Relaxed structures: Pd6Ge2S

One point defect at a time was put into Pd6Ge2S: Ge vacancy; Pd vacancy (4-fold site). The perfect cell has 27 atoms. Its lattice was held, and the atoms relaxed.

Pd6Ge2S (P31m), relaxed in r2SCAN:
{"group": "P31m", "cell": {"a": 6.876, "c": 3.286}, "sites": [["Ge", "2b", "1/3", "2/3", 0.0004], ["Pd", "3c", 0, 0.2833, 0.9997], ["Pd", "3c", 0, 0.6162, 0.4997], ["S", "1a", 0, 0, 0.5012]]}

Pd6Ge2S (P31m), relaxed in PBEsol:
{"group": "P31m", "cell": {"a": 6.911, "c": 3.151}, "sites": [["Ge", "2b", "1/3", "2/3", 0.0008], ["Pd", "3c", 0, 0.2822, 0.9996], ["Pd", "3c", 0, 0.6178, 0.4999], ["S", "1a", 0, 0, 0.5]]}

Pd6Ge2S (P31m), relaxed in r2SCAN+SOC:
{"group": "P31m", "cell": {"a": 6.871, "c": 3.292}, "sites": [["Ge", "2b", "1/3", "2/3", 0.9998], ["Pd", "3c", 0, 0.3841, 0.5003], ["Pd", "3c", 0, 0.717, 0.0002], ["S", "1a", 0, 0, 0.499]]}

A neutral Ge vacancy in Pd6Ge2S (P31m), 27-atom cell, relaxed in r2SCAN:
{"group": "R3", "cell": {"a": 11.909, "c": 9.857}, "sites": [["Ge", "3a", 0, 0, 0.2936], ["Ge", "3a", 0, 0, 0.6838], ["Ge", "9b", 0.0022, 0.6616, 0.6768], ["Pd", "9b", 0.0765, 0.5109, 0.986], ["Pd", "9b", 0.0872, 0.2389, 0.0119], ["Pd", "9b", 0.0932, 0.522, 0.3333], ["Pd", "9b", 0.1739, 0.1103, 0.4842], ["Pd", "9b", 0.1963, 0.7427, 0.8396], ["Pd", "9b", 0.2014, 0.7364, 0.506], ["S", "9b", 0.0166, 0.3435, 0.503]]}

A neutral Ge vacancy in Pd6Ge2S (P31m), 27-atom cell, relaxed in PBEsol:
{"group": "R3", "cell": {"a": 11.969, "c": 9.453}, "sites": [["Ge", "3a", 0, 0, 0.3089], ["Ge", "3a", 0, 0, 0.6864], ["Ge", "9b", 0.0007, 0.6644, 0.6676], ["Pd", "9b", 0.0876, 0.5157, 0.9937], ["Pd", "9b", 0.0903, 0.2418, 0.0045], ["Pd", "9b", 0.0922, 0.5192, 0.3353], ["Pd", "9b", 0.1914, 0.1214, 0.4968], ["Pd", "9b", 0.2005, 0.7406, 0.8328], ["Pd", "9b", 0.2026, 0.7407, 0.5032], ["S", "9b", 0.0065, 0.3381, 0.5009]]}

A neutral Ge vacancy in Pd6Ge2S (P31m), 27-atom cell, relaxed in r2SCAN+SOC:
{"group": "R3", "cell": {"a": 11.901, "c": 9.875}, "sites": [["Ge", "3a", 0, 0, 0.0165], ["Ge", "3a", 0, 0, 0.6267], ["Ge", "9b", 0.0023, 0.6617, 0.0103], ["Pd", "9b", 0.076, 0.5105, 0.3192], ["Pd", "9b", 0.087, 0.2388, 0.3456], ["Pd", "9b", 0.093, 0.5219, 0.6664], ["Pd", "9b", 0.1733, 0.1099, 0.8171], ["Pd", "9b", 0.1959, 0.7427, 0.1734], ["Pd", "9b", 0.2011, 0.1318, 0.1728], ["S", "9b", 0.0167, 0.3438, 0.8364]]}

A neutral Pd vacancy (4-fold site) in Pd6Ge2S (P31m), 27-atom cell, relaxed in r2SCAN:
26
Lattice="3.4379 -5.9546 -3.2858 -6.8758 0 -3.2858 3.4379 5.9546 -3.2858" pbc="T T T"
Pd -1.373 2.379 -8.354
Pd -1.271 -2.293 -8.21
S 0.039 -0.068 -8.229
Pd 2.622 -0.046 -8.21
Pd -2.447 -4.276 -6.597
Pd -1.929 0.004 -6.584
Pd 4.926 -0.019 -6.597
Pd 0.961 1.673 -6.584
Pd -2.449 4.241 -6.601
Ge -0.005 -3.949 -6.523
Ge 3.422 -1.97 -6.523
Pd 0.958 -1.659 -6.539
Pd -4.267 -0.105 -5.01
Pd 2.225 3.643 -5.01
Pd -1.259 -2.285 -4.862
Pd 2.608 -0.052 -4.862
S -0.039 0.068 -4.909
Pd -1.325 2.296 -4.931
Pd 2.052 -3.554 -4.795
Ge 0.018 -3.913 -3.306
Ge -3.404 -1.976 -3.299
Ge 3.38 -1.972 -3.306
Ge 3.413 1.96 -3.299
Pd -1.941 0.048 -3.248
Pd 0.929 1.705 -3.248
S 0.063 -0.109 -1.656

A neutral Pd vacancy (4-fold site) in Pd6Ge2S (P31m), 27-atom cell, relaxed in PBEsol:
26
Lattice="3.4553 -5.9847 -3.1508 -6.9106 0 -3.1508 3.4553 5.9847 -3.1508" pbc="T T T"
Pd -1.359 2.353 -7.959
Pd -1.298 -2.293 -7.866
S 0.03 -0.051 -7.882
Pd 2.635 -0.023 -7.866
Pd -2.476 -4.308 -6.314
Ge -0.005 -3.983 -6.276
Ge 3.452 -1.987 -6.276
Pd 0.969 -1.678 -6.284
Pd -1.948 -0.003 -6.306
Pd 4.969 -0.01 -6.314
Pd 0.976 1.686 -6.306
Pd -2.468 4.275 -6.31
Pd -4.315 -0.069 -4.784
Pd 2.217 3.702 -4.784
Pd -1.269 -2.284 -4.687
S -0.022 0.038 -4.722
Pd 2.613 -0.043 -4.687
Pd -1.321 2.288 -4.735
Pd 2.086 -3.613 -4.634
Ge 0.027 -3.926 -3.159
Ge -3.429 -1.987 -3.165
Ge 3.387 -1.987 -3.159
Ge 3.435 1.976 -3.165
Pd -1.944 0.033 -3.135
Pd 0.943 1.7 -3.135
S 0.049 -0.084 -1.576

A neutral Pd vacancy (4-fold site) in Pd6Ge2S (P31m), 27-atom cell, relaxed in r2SCAN+SOC:
26
Lattice="3.4354 -5.9503 -3.2916 -6.8708 0 -3.2916 3.4354 5.9503 -3.2916" pbc="T T T"
Pd -1.375 2.381 -8.374
Pd -1.273 -2.29 -8.223
S 0.037 -0.064 -8.244
Pd 2.62 -0.043 -8.223
Pd -2.446 -4.275 -6.612
Pd 0.954 -1.653 -6.55
Pd -1.924 0.008 -6.596
Pd 4.926 -0.019 -6.612
Pd 0.955 1.67 -6.596
Pd -2.446 4.237 -6.61
Ge -0.005 -3.945 -6.534
Ge 3.419 -1.968 -6.534
Pd -4.261 -0.111 -5.02
Pd 2.226 3.635 -5.02
Pd -1.262 -2.283 -4.87
Pd 2.608 -0.049 -4.87
S -0.038 0.066 -4.916
Pd -1.325 2.295 -4.935
Pd 2.049 -3.548 -4.804
Ge 0.016 -3.912 -3.316
Ge -3.401 -1.974 -3.301
Ge 3.379 -1.97 -3.316
Ge 3.41 1.958 -3.301
Pd -1.937 0.048 -3.25
Pd 0.927 1.702 -3.25
S 0.068 -0.118 -1.661
